YSc3Ga2N6 (P3m1)

The starting structure is that of ScN (Fm-3m), with 1/6 of the Sc replaced by Y and 1/3 of the Sc replaced by Ga in one ordered arrangement.

Method
The DFT code relaxed the cell in PBEsol, with the DFT code's soft PAW datasets, plane waves to 420 eV, Gaussian smearing of 0.02 eV. That geometry also served for the hybrid r2SCAN0. A copy was also relaxed with the machine-learned potential MACE-MPA-0.

Computing times, on virtual CPUs of a shared Intel Xeon (Granite Rapids) server
Method | k-points | One run
PBEsol | 9×9×2 | 44 s on 1 CPU
r2SCAN | 9×9×2 | 48 s on 1 CPU
r2SCAN0 | 5×5×1 | 2 min on 1 CPU
MACE-MPA-0 | n/a | under 1 s on 1 CPU
One run is the wall time to compute the 12-atom cell from scratch, at fixed geometry with those k-points, plus any analysis of its bands, orbitals and charges, which differs between methods.

A machine-learned potential finds that this structure, once disturbed, distorts and gains at least 30 meV per atom. The r2SCAN0 k-mesh misses a band edge, which was reached by a step of 0.31 eV along the PBEsol bands.

Structure
The crystal is trigonal (P3m1). Its primitive cell in fractional coordinates:
a, b, c = 3.164, 3.164, 15.338 Å; α, β, γ = 90°, 90°, 120°
N 0.6667 0.3333 0.0687
N 0 0 0.2594
N 0.3333 0.6667 0.4274
N 0.6667 0.3333 0.5935
N 0 0 0.7481
N 0.3333 0.6667 0.9026
Sc 0 0 0.9845
Sc 0.6667 0.3333 0.3435
Sc 0 0 0.5117
Ga 0.3333 0.6667 0.6697
Ga 0.6667 0.3333 0.8266
Y 0.3333 0.6667 0.1641

Y has 6 N at 2.34 Å; Sc has 6 N at 2.22 to 2.24 Å; Ga has 6 N at 2.17 to 2.19 Å.

Stability
At 0 K, MACE-MPA-0 finds it unstable, with imaginary vibration at the zone centre (down to 143i cm⁻¹).

Properties
Property | PBEsol | r2SCAN0 | MACE-MPA-0
Band gap (eV) | 0.23 | 2.20 | n/a
Formation energy (eV/atom) | −1.329 | n/a | −1.209
Volume per atom (Å³) | 11.08 | n/a | 11.43